Relaxed structures: ZrTaWC3

The Zr and Ta atoms of ZrTaWC3 were arranged in different patterns on the sites that they share. All patterns used one cell of 12 atoms with 4 of these sites, and the atoms and the lattice relaxed.

ZrTaWC3 (P-3m1), P-3m1 order with 0% unlike pairs, relaxed in PBEsol (GPAW):
{"group": "P-3m1", "cell": {"a": 3.165, "c": 15.489}, "sites": [["C", "1a", 0, 0, 0], ["C", "1b", 0, 0, 0.5], ["C", "2d", "1/3", "2/3", 0.1645], ["C", "2d", "1/3", "2/3", 0.6795], ["Ta", "2d", "1/3", "2/3", 0.917], ["W", "2c", 0, 0, 0.244], ["Zr", "2d", "1/3", "2/3", 0.4115]]}
